Relaxed structures: MgMoSe4

Biaxial strain was applied to MgMoSe4 in the (010) plane. Positive strain is tensile. Indices refer to the conventional cell of the ordered crystal (C2/c). The atoms and the rest of the lattice relaxed, so that the only stress is the imposed one.

MgMoSe4 (C2/c), relaxed in LDA (CP2K):
{"group": "C2/c", "cell": {"a": 7.309, "b": 14.866, "c": 6.146, "beta": 124.01}, "sites": [["Mg", "4e", 0, 0.0715, 0.75], ["Mo", "4e", 0, 0.4034, 0.25], ["Se", "8f", 0.2183, 0.4512, 0.7253], ["Se", "8f", 0.2451, 0.3035, 0.2571]]}

MgMoSe4 (C2/c), -3% biaxial strain in the (010) plane, relaxed in r2SCAN+rVV10 (our DFT code):
{"group": "C2/c", "cell": {"a": 7.2, "b": 16.083, "c": 6.041, "beta": 124.86}, "sites": [["Mg", "4e", 0, 0.0712, 0.75], ["Mo", "4e", 0, 0.4065, 0.25], ["Se", "8f", 0.2262, 0.4548, 0.7305], ["Se", "8f", 0.2481, 0.187, 0.7297]]}

MgMoSe4 (C2/c), -3% biaxial strain in the (010) plane, relaxed in rVV10 (our DFT code):
{"group": "C2/c", "cell": {"a": 7.285, "b": 16.072, "c": 6.123, "beta": 124.72}, "sites": [["Mg", "4e", 0, 0.0736, 0.75], ["Mo", "4e", 0, 0.4042, 0.25], ["Se", "8f", 0.2281, 0.4543, 0.7302], ["Se", "8f", 0.2476, 0.3088, 0.2599]]}

MgMoSe4 (C2/c), -3% biaxial strain in the (010) plane, relaxed in LDA (CP2K):
{"group": "C2/c", "cell": {"a": 7.088, "b": 15.464, "c": 5.963, "beta": 124.02}, "sites": [["Mg", "4e", 0, 0.0773, 0.75], ["Mo", "4e", 0, 0.404, 0.25], ["Se", "8f", 0.2235, 0.4548, 0.7287], ["Se", "8f", 0.2458, 0.303, 0.2602]]}

MgMoSe4 (C2/c), -1.5% biaxial strain in the (010) plane, relaxed in r2SCAN+rVV10 (our DFT code):
{"group": "C2/c", "cell": {"a": 7.311, "b": 15.768, "c": 6.134, "beta": 124.86}, "sites": [["Mg", "4e", 0, 0.0691, 0.75], ["Mo", "4e", 0, 0.4064, 0.25], ["Se", "8f", 0.2245, 0.4533, 0.7292], ["Se", "8f", 0.2499, 0.3129, 0.2669]]}

MgMoSe4 (C2/c), -1.5% biaxial strain in the (010) plane, relaxed in rVV10 (our DFT code):
{"group": "C2/c", "cell": {"a": 7.398, "b": 15.755, "c": 6.217, "beta": 124.72}, "sites": [["Mg", "4e", 0, 0.0712, 0.75], ["Mo", "4e", 0, 0.4041, 0.25], ["Se", "8f", 0.226, 0.4528, 0.7289], ["Se", "8f", 0.2467, 0.3088, 0.2585]]}

MgMoSe4 (C2/c), -1.5% biaxial strain in the (010) plane, relaxed in LDA (CP2K):
{"group": "C2/c", "cell": {"a": 7.198, "b": 15.146, "c": 6.055, "beta": 124.02}, "sites": [["Mg", "4e", 0, 0.0735, 0.75], ["Mo", "4e", 0, 0.4036, 0.25], ["Se", "8f", 0.2203, 0.4528, 0.7271], ["Se", "8f", 0.2458, 0.3034, 0.2582]]}

MgMoSe4 (C2/c), +1.5% biaxial strain in the (010) plane, relaxed in r2SCAN+rVV10 (our DFT code):
{"group": "C2/c", "cell": {"a": 7.534, "b": 15.238, "c": 6.321, "beta": 124.86}, "sites": [["Mg", "4e", 0, 0.0649, 0.75], ["Mo", "4e", 0, 0.4065, 0.25], ["Se", "8f", 0.221, 0.4505, 0.7259], ["Se", "8f", 0.2479, 0.3136, 0.2655]]}

MgMoSe4 (C2/c), +1.5% biaxial strain in the (010) plane, relaxed in rVV10 (our DFT code):
{"group": "C2/c", "cell": {"a": 7.623, "b": 15.211, "c": 6.407, "beta": 124.72}, "sites": [["Mg", "4e", 0, 0.0669, 0.75], ["Mo", "4e", 0, 0.404, 0.25], ["Se", "8f", 0.2224, 0.45, 0.7255], ["Se", "8f", 0.2452, 0.3094, 0.2578]]}

MgMoSe4 (C2/c), +1.5% biaxial strain in the (010) plane, relaxed in LDA (CP2K):
{"group": "C2/c", "cell": {"a": 7.417, "b": 14.618, "c": 6.24, "beta": 124.02}, "sites": [["Mg", "4e", 0, 0.0691, 0.75], ["Mo", "4e", 0, 0.4035, 0.25], ["Se", "8f", 0.2162, 0.4497, 0.7233], ["Se", "8f", 0.2452, 0.3041, 0.258]]}

MgMoSe4 (C2/c), +3% biaxial strain in the (010) plane, relaxed in r2SCAN+rVV10 (our DFT code):
{"group": "C2/c", "cell": {"a": 7.645, "b": 15.011, "c": 6.415, "beta": 124.86}, "sites": [["Mg", "4e", 0, 0.0633, 0.75], ["Mo", "4e", 0, 0.4066, 0.25], ["Se", "8f", 0.2196, 0.4494, 0.7237], ["Se", "8f", 0.2468, 0.3139, 0.2653]]}

MgMoSe4 (C2/c), +3% biaxial strain in the (010) plane, relaxed in rVV10 (our DFT code):
{"group": "C2/c", "cell": {"a": 7.736, "b": 14.968, "c": 6.501, "beta": 124.72}, "sites": [["Mg", "4e", 0, 0.065, 0.75], ["Mo", "4e", 0, 0.4042, 0.25], ["Se", "8f", 0.2209, 0.4488, 0.7233], ["Se", "8f", 0.2445, 0.3097, 0.2582]]}

MgMoSe4 (C2/c), +3% biaxial strain in the (010) plane, relaxed in LDA (CP2K):
{"group": "C2/c", "cell": {"a": 7.527, "b": 14.388, "c": 6.332, "beta": 124.02}, "sites": [["Mg", "4e", 0, 0.066, 0.75], ["Mo", "4e", 0, 0.4037, 0.25], ["Se", "8f", 0.2141, 0.448, 0.7211], ["Se", "8f", 0.2456, 0.3051, 0.2595]]}

MgMoSe4 (C2/c), +3% biaxial strain in the (010) plane, other dimensions held, relaxed in r2SCAN+rVV10 (our DFT code):
{"group": "C2/c", "cell": {"a": 7.645, "b": 15.491, "c": 6.415, "beta": 124.86}, "sites": [["Mg", "4e", 0, 0.0625, 0.75], ["Mo", "4e", 0, 0.4086, 0.25], ["Se", "8f", 0.2189, 0.4515, 0.723], ["Se", "8f", 0.2496, 0.3185, 0.2724]]}

MgMoSe4 (C2/c), +3% biaxial strain in the (010) plane, other dimensions held, relaxed in rVV10 (our DFT code):
{"group": "C2/c", "cell": {"a": 7.736, "b": 15.472, "c": 6.501, "beta": 124.72}, "sites": [["Mg", "4e", 0, 0.0644, 0.75], ["Mo", "4e", 0, 0.4062, 0.25], ["Se", "8f", 0.2203, 0.451, 0.7226], ["Se", "8f", 0.2473, 0.3144, 0.2656]]}

MgMoSe4 (C2/c), +3% biaxial strain in the (010) plane, other dimensions held, relaxed in LDA (CP2K):
{"group": "C2/c", "cell": {"a": 7.527, "b": 14.869, "c": 6.332, "beta": 124.02}, "sites": [["Mg", "4e", 0, 0.0663, 0.75], ["Mo", "4e", 0, 0.406, 0.25], ["Se", "8f", 0.2135, 0.4505, 0.7201], ["Se", "8f", 0.2492, 0.3098, 0.2701]]}
